Trigonal Ba2IrNi from first principles

Ba2IrNi was built from Sr2IrNi (R3m) by replacing Sr by Ba.

The geometry is from r2SCAN+D3(BJ) (our DFT code, 500 eV cutoff) under symmetry constraints. Values from the hybrid HSE06+D3(BJ) (our DFT code) and rVV10 (our DFT code) follow a separate relaxation.

Computing times, on virtual CPUs of a shared AMD EPYC server
Method | k-points | One run
r2SCAN+D3(BJ) (our DFT code) | 11×11×11 | 5.3 min on 1 CPU
rVV10 (our DFT code) | 11×11×11 | 3.7 min on 1 CPU
r2SCAN+rVV10 (our DFT code) | 11×11×11 | 3.2 min on 1 CPU
HSE06+D3(BJ) (our DFT code) | 9×9×9 | 69 s on 16 CPUs
One run is the wall time to compute the 4-atom cell from scratch, at fixed geometry with those k-points, plus any analysis of its bands, orbitals and charges, which differs between methods.

HSE06+D3(BJ) (our DFT code): In tests on layered crystals, this functional made a layer's own lattice about 1% too small, and put the layers about 3% too close. HSE06+D3(BJ) tends to make a metal's bands too wide and its moments too large, so a GGA is often nearer to measurement. The density of states is a broadened average over interpolated bands, and can be 20% or more from the value at the Fermi level itself. The spins were started parallel, and another order may lie lower.

The crystal is trigonal (R3m). Its primitive cell in extended XYZ format, in Å:
4
Lattice="-4.2537 0 0 2.1269 -3.6838 0 2.1269 1.2279 8.4002" pbc="T T T"
Ni 2.127 -1.228 6.334
Ba 0 -2.456 8.381
Ba 0 -2.456 4.281
Ir 0 0 6.329

Property | Method and value
Formation energy (eV/atom) | r2SCAN+D3(BJ) gives −0.148, HSE06+D3(BJ) gives −0.057, rVV10 gives −0.204
Spin moment per atom (μB) | r2SCAN+D3(BJ) gives 0.17, HSE06+D3(BJ) gives 0.16, rVV10 gives 0.10
Volume per atom (Å³) | r2SCAN+D3(BJ) gives 32.91, HSE06+D3(BJ) gives 30.57, rVV10 gives 34.04
Density of states at E_F (states/eV per atom) | r2SCAN+D3(BJ) gives 0.52, HSE06+D3(BJ) gives 0.36, rVV10 gives 0.95

It has no band gap in r2SCAN+D3(BJ), and the states at the Fermi level are mainly Ni d, Ir d and Ba s. It has none in HSE06+D3(BJ) either. VdW-DF2 in the program VASP disagrees on the formation energy, giving −0.404 eV/atom. The hybrid HSEsol in our DFT code has no result, as its electronic state failed the program's own checks.

At 0 K, r2SCAN+D3(BJ) finds no imaginary vibration at the zone centre, though HSE06+D3(BJ) finds it unstable, with imaginary vibration at the zone centre (down to 72i cm⁻¹).